Relaxed structures: PbSiAs2

In PbSiAs2, every As atom was replaced by P or Sb. Each began in the structure of PbSiAs2, and the atoms and the lattice relaxed within its symmetry.

PbSiAs2 (R3m), unstable to distortion according to a learned potential, relaxed in PBE+D3(BJ) (VASP):
{"group": "R3m", "cell": {"a": 3.87, "c": 26.044}, "sites": [["As", "3a", 0, 0, 0.1018], ["As", "3a", 0, 0, 0.6396], ["Pb", "3a", 0, 0, 0.496], ["Si", "3a", 0, 0, 0.0127]]}

PbSiP2 (R3m), held on the lattice of PbSiAs2, relaxed in PBE+D3(BJ) (VASP):
{"group": "R3m", "cell": {"a": 3.867, "c": 26.048}, "sites": [["P", "3a", 0, 0, 0.3531], ["P", "3a", 0, 0, 0.9005], ["Pb", "3a", 0, 0, 0.5113], ["Si", "3a", 0, 0, 0.9852]]}
